Relaxed structures: TaPd9Ga2

One point defect at a time was put into TaPd9Ga2: Pd-on-Ga antisite; Ta vacancy; Ga-on-Ta antisite. The perfect cell has 48 atoms. Its lattice was held, and the atoms relaxed.

A neutral Pd-on-Ga antisite in TaPd9Ga2 (P4/mmm), 48-atom cell, relaxed in r2SCAN:
{"group": "I4mm", "cell": {"a": 7.82, "c": 23.332}, "sites": [["Ga", "2a", 0, 0, 0.1706], ["Ga", "2a", 0, 0, 0.3282], ["Ga", "2a", 0, 0, 0.6732], ["Ga", "4b", 0, 0.5, 0.1705], ["Ga", "4b", 0, 0.5, 0.3293], ["Pd", "2a", 0, 0, 0.8317], ["Pd", "8c", 0.2467, 0.2467, 0.3338], ["Pd", "8c", 0.2492, 0.2492, 0.1655], ["Pd", "8c", 0.2498, 0.2498, 0.5003], ["Pd", "8d", 0, 0.2491, 0.2494], ["Pd", "8d", 0, 0.2497, 0.0821], ["Pd", "8d", 0, 0.2497, 0.5825], ["Pd", "8d", 0, 0.2497, 0.4185], ["Pd", "8d", 0, 0.252, 0.9183], ["Pd", "8d", 0, 0.2536, 0.7488], ["Ta", "2a", 0, 0, 0.5002], ["Ta", "2a", 0, 0, 0.9987], ["Ta", "4b", 0, 0.5, 0.0004]]}

A neutral Pd-on-Ga antisite in TaPd9Ga2 (P4/mmm), 48-atom cell, relaxed in PBEsol:
{"group": "I4mm", "cell": {"a": 7.77, "c": 23.177}, "sites": [["Ga", "2a", 0, 0, 0.1702], ["Ga", "2a", 0, 0, 0.329], ["Ga", "2a", 0, 0, 0.672], ["Ga", "4b", 0, 0.5, 0.1701], ["Ga", "4b", 0, 0.5, 0.3298], ["Pd", "2a", 0, 0, 0.8317], ["Pd", "8c", 0.2483, 0.2483, 0.3336], ["Pd", "8c", 0.2489, 0.2489, 0.1659], ["Pd", "8c", 0.2496, 0.2496, 0.5003], ["Pd", "8d", 0, 0.2492, 0.2498], ["Pd", "8d", 0, 0.2496, 0.0824], ["Pd", "8d", 0, 0.2497, 0.5828], ["Pd", "8d", 0, 0.2498, 0.4179], ["Pd", "8d", 0, 0.2517, 0.9181], ["Pd", "8d", 0, 0.2529, 0.7488], ["Ta", "2a", 0, 0, 0.5001], ["Ta", "2a", 0, 0, 0.9988], ["Ta", "4b", 0, 0.5, 0.0003]]}

A neutral Ta vacancy in TaPd9Ga2 (P4/mmm), 48-atom cell, relaxed in r2SCAN:
{"group": "I4/mmm", "cell": {"a": 7.82, "c": 23.332}, "sites": [["Ga", "4e", 0, 0, 0.1657], ["Ga", "4e", 0, 0, 0.3198], ["Ga", "8g", 0, 0.5, 0.1671], ["Pd", "8h", 0.2293, 0.2293, 0], ["Pd", "16m", 0.224, 0.224, 0.3334], ["Pd", "16n", 0, 0.2497, 0.4235], ["Pd", "16n", 0, 0.2527, 0.24], ["Pd", "16n", 0, 0.2558, 0.0907], ["Ta", "2b", 0, 0, 0.5], ["Ta", "4c", 0, 0.5, 0]]}

A neutral Ta vacancy in TaPd9Ga2 (P4/mmm), 48-atom cell, relaxed in PBEsol:
{"group": "I4/mmm", "cell": {"a": 7.77, "c": 23.177}, "sites": [["Ga", "4e", 0, 0, 0.1662], ["Ga", "4e", 0, 0, 0.3263], ["Ga", "8g", 0, 0.5, 0.168], ["Pd", "8h", 0.2375, 0.2375, 0], ["Pd", "16m", 0.2336, 0.2336, 0.3333], ["Pd", "16n", 0, 0.2492, 0.4209], ["Pd", "16n", 0, 0.2511, 0.2438], ["Pd", "16n", 0, 0.2544, 0.0879], ["Ta", "2b", 0, 0, 0.5], ["Ta", "4c", 0, 0.5, 0]]}

A neutral Ga-on-Ta antisite in TaPd9Ga2 (P4/mmm), 48-atom cell, relaxed in r2SCAN:
{"group": "I4/mmm", "cell": {"a": 7.82, "c": 23.332}, "sites": [["Ga", "2a", 0, 0, 0], ["Ga", "4e", 0, 0, 0.1767], ["Ga", "4e", 0, 0, 0.3316], ["Ga", "8g", 0, 0.5, 0.1678], ["Pd", "8h", 0.2366, 0.2366, 0.5], ["Pd", "16m", 0.2284, 0.2284, 0.1662], ["Pd", "16n", 0, 0.2503, 0.0771], ["Pd", "16n", 0, 0.2509, 0.4125], ["Pd", "16n", 0, 0.2523, 0.2581], ["Ta", "2b", 0, 0, 0.5], ["Ta", "4c", 0, 0.5, 0]]}

A neutral Ga-on-Ta antisite in TaPd9Ga2 (P4/mmm), 48-atom cell, relaxed in PBEsol:
{"group": "I4/mmm", "cell": {"a": 7.77, "c": 23.177}, "sites": [["Ga", "2a", 0, 0, 0], ["Ga", "4e", 0, 0, 0.1707], ["Ga", "4e", 0, 0, 0.3294], ["Ga", "8g", 0, 0.5, 0.1688], ["Pd", "8h", 0.2468, 0.2468, 0.5], ["Pd", "16m", 0.2461, 0.2461, 0.1663], ["Pd", "16n", 0, 0.2501, 0.4164], ["Pd", "16n", 0, 0.2506, 0.0817], ["Pd", "16n", 0, 0.2507, 0.2513], ["Ta", "2b", 0, 0, 0.5], ["Ta", "4c", 0, 0.5, 0]]}
